Relaxed structures: GeSi2N4

One point defect at a time was put into GeSi2N4: N vacancy (site 1 of 8); Ge-on-Si antisite (site 3 of 4). The perfect cell has 28 atoms. Its lattice was held, and the atoms relaxed.

A neutral Ge-on-Si antisite (site 3 of 4) in GeSi2N4 (Pm), 28-atom cell, relaxed in PBEsol (VASP):
28
Lattice="0 -5.934 0 7.7579 0 0 -3.8583 2.967 6.7398" pbc="T T T"
N 5.31 -2.967 0.098
N 5.337 0 0.115
Ge 5.245 -4.448 1.13
Ge 5.245 -1.486 1.13
Si 2.265 -4.457 1.582
Si 2.265 -1.477 1.582
N 1.463 -2.967 1.999
N 1.477 0 2.03
N -1.076 -4.447 2.236
N -1.076 -1.487 2.236
N 3.84 -4.438 2.289
N 3.84 -1.496 2.289
Ge -0.207 0 2.732
Ge -0.21 -2.967 2.762
Si 4.113 -1.495 4.005
Si 4.113 1.495 4.005
N 4.948 -2.967 4.524
N 0.082 0 4.517
N 4.892 0 4.487
N 0.015 -2.967 4.573
N 2.503 -1.495 4.697
N 2.503 1.495 4.697
Si 1.653 -2.967 5.143
Si 1.686 0 5.128
Si -1.399 -2.967 5.592
Ge -1.384 0 5.599
N -1.423 -1.545 6.59
N -1.423 1.545 6.59
